Relaxed structures: YMn6Ge6

The amount of As in YMn6Ge6 was varied, by putting it in place of one Ge atom (site 2 of 3) in cells of 39 and 13 atoms. In each cell the atoms and the lattice relaxed.

YMn6Ge6 (P6/mmm), spin-polarized, relaxed in HSE06 (our DFT code) (doubtful):
{"group": "P6/mmm", "cell": {"a": 5.711, "c": 8.116}, "sites": [["Ge", "2c", "1/3", "2/3", 0], ["Ge", "2d", "1/3", "2/3", 0.5], ["Ge", "2e", 0, 0, 0.347], ["Mn", "6i", 0, 0.5, 0.2529], ["Y", "1a", 0, 0, 0]]}

YMn6Ge6 (P6/mmm), spin-polarized, relaxed in AM05 (SIESTA):
{"group": "P6/mmm", "cell": {"a": 5.098, "c": 8.079}, "sites": [["Ge", "2c", "1/3", "2/3", 0], ["Ge", "2d", "1/3", "2/3", 0.5], ["Ge", "2e", 0, 0, 0.3445], ["Mn", "6i", 0, 0.5, 0.2504], ["Y", "1a", 0, 0, 0]]}

As substituting for Ge (site 2 of 3) in YMn6Ge6 (P6/mmm), 5.56% As, spin-polarized, relaxed in r2SCAN (our DFT code):
{"group": "R32", "cell": {"a": 8.966, "c": 24.464}, "sites": [["As", "3b", 0, 0, 0.5], ["Ge", "3a", 0, 0, 0], ["Ge", "6c", 0, 0, 0.1667], ["Ge", "6c", 0, 0, 0.3336], ["Ge", "9d", 0, 0.3339, 0], ["Ge", "9e", 0, 0.3409, 0.5], ["Ge", "18f", 0, 0.6648, 0.5519], ["Mn", "18f", 0, 0.1665, 0.4183], ["Mn", "18f", 0.0006, 0.1669, 0.0839], ["Mn", "18f", 0.0006, 0.1669, 0.2496], ["Y", "9d", 0, 0.6667, 0]]}

As substituting for Ge (site 2 of 3) in YMn6Ge6 (P6/mmm), 5.56% As, spin-polarized, relaxed in PBEsol (our DFT code):
{"group": "R32", "cell": {"a": 8.839, "c": 24.083}, "sites": [["As", "3a", 0, 0, 0], ["Ge", "3b", 0, 0, 0.5], ["Ge", "6c", 0, 0, 0.1662], ["Ge", "6c", 0, 0, 0.3333], ["Ge", "9d", 0, 0.3393, 0], ["Ge", "9e", 0, 0.3339, 0.5], ["Ge", "18f", 0, 0.6648, 0.0518], ["Mn", "18f", 0.0001, 0.1663, 0.918], ["Mn", "18f", 0.0007, 0.1671, 0.5835], ["Mn", "18f", 0.0009, 0.167, 0.75], ["Y", "9e", 0, 0.6668, 0.5]]}

As substituting for Ge (site 2 of 3) in YMn6Ge6 (P6/mmm), 16.7% As, spin-polarized, relaxed in r2SCAN (our DFT code):
{"group": "P-6m2", "cell": {"a": 5.214, "c": 8.135}, "sites": [["As", "1b", 0, 0, 0.5], ["Ge", "1a", 0, 0, 0], ["Ge", "1c", "1/3", "2/3", 0], ["Ge", "1d", "1/3", "2/3", 0.5], ["Ge", "2i", "2/3", "1/3", 0.3437], ["Mn", "6n", 0.1665, 0.3331, 0.2532], ["Y", "1e", "2/3", "1/3", 0]]}

As substituting for Ge (site 2 of 3) in YMn6Ge6 (P6/mmm), 16.7% As, spin-polarized, relaxed in PBEsol (our DFT code):
{"group": "P-6m2", "cell": {"a": 5.112, "c": 7.981}, "sites": [["As", "1b", 0, 0, 0.5], ["Ge", "1a", 0, 0, 0], ["Ge", "1c", "1/3", "2/3", 0], ["Ge", "1d", "1/3", "2/3", 0.5], ["Ge", "2i", "2/3", "1/3", 0.3451], ["Mn", "6n", 0.1662, 0.3323, 0.2529], ["Y", "1e", "2/3", "1/3", 0]]}

As substituting for Ge (site 2 of 3) in YMn6Ge6 (P6/mmm), 16.7% As, spin-polarized, relaxed in HSE06 (our DFT code) (doubtful):
{"group": "P-6m2", "cell": {"a": 5.807, "c": 8.059}, "sites": [["As", "1b", 0, 0, 0.5], ["Ge", "1a", 0, 0, 0], ["Ge", "1c", "1/3", "2/3", 0], ["Ge", "1d", "1/3", "2/3", 0.5], ["Ge", "2i", "2/3", "1/3", 0.3463], ["Mn", "6n", 0.1673, 0.3346, 0.2545], ["Y", "1e", "2/3", "1/3", 0]]}

As substituting for Ge (site 2 of 3) in YMn6Ge6 (P6/mmm), 16.7% As, spin-polarized, relaxed in AM05 (SIESTA):
{"group": "P-6m2", "cell": {"a": 5.116, "c": 8.022}, "sites": [["As", "1b", 0, 0, 0.5], ["Ge", "1a", 0, 0, 0], ["Ge", "1c", "1/3", "2/3", 0], ["Ge", "1d", "1/3", "2/3", 0.5], ["Ge", "2i", "2/3", "1/3", 0.3451], ["Mn", "6n", 0.1662, 0.3325, 0.2525], ["Y", "1e", "2/3", "1/3", 0]]}
